MoBiAs (C2/m)

MoBiAs was modelled from MoPAs (C2/m; itself made from WP2 by substitution) by replacing P by Bi.

Method
Our DFT code relaxed the cell in r2SCAN, with our DFT code's soft PAW datasets, plane waves to 500 eV, Gaussian smearing of 0.1 eV. A copy was also relaxed with the hybrid HSE06 (our DFT code) and PBEsol (our DFT code).

Computing times, on virtual CPUs of a shared AMD EPYC server
Method | k-points | One run
r2SCAN (our DFT code) | 13×13×6 | 85 s on 2 CPUs
PBEsol (our DFT code) | 13×13×6 | 1.9 min on 1 CPU
r2SCAN+SOC (our DFT code) | 13×13×6 | 1.9 min on 8 CPUs
OFR2 (VASP) | 13×13×6 | not given
HSE06 (our DFT code) | 11×11×5 | 65 s on 12 CPUs
One run is the wall time to compute the 6-atom cell from scratch, at fixed geometry with those k-points, plus any analysis of its bands, orbitals and charges, which differs between methods.

The cell's proportions changed by 35% as it relaxed. A machine-learned potential finds that this structure, once disturbed, distorts and gains at least 87 meV per atom. HSE06 tends to make a metal's bands too wide and its moments too large, so a GGA is often nearer to measurement. The density of states is a broadened average over interpolated bands, and can be 20% or more from the value at the Fermi level itself.

Structure
The crystal is monoclinic (C2/m). Its primitive cell in JSON:
{"lattice_angstrom": [[6.0849, -1.6113, 0.1382], [6.0849, 1.6113, 0.1382], [-5.0381, 0.0, 7.0046]], "species": ["Bi", "Bi", "As", "As", "Mo", "Mo"], "fractional": [[0.1526, 0.1526, 0.0488], [0.8474, 0.8474, 0.9512], [0.4176, 0.4176, 0.5862], [0.5824, 0.5824, 0.4138], [0.8867, 0.8867, 0.3288], [0.1133, 0.1133, 0.6712]]}

Properties
Formation energy (eV/atom): r2SCAN gives 0.147, HSE06 gives 0.160, PBEsol gives 0.131
Volume per atom (Å³): r2SCAN gives 23.27, HSE06 gives 22.61, PBEsol gives 21.98
Bulk modulus (GPa): PBEsol gives 61
Density of states at E_F (states/eV per atom): r2SCAN gives 0.67, HSE06 gives 0.53, PBEsol gives 0.65

It has no band gap in r2SCAN, and the states at the Fermi level are mainly Mo d. It has none in HSE06 either. The machine-learned potential PET-MAD-S 1.6 has no result, as it relaxes the crystal to another structure.

Stability
At 0 K, r2SCAN finds no imaginary vibration at the zone centre. In r2SCAN it is unstable against its elements.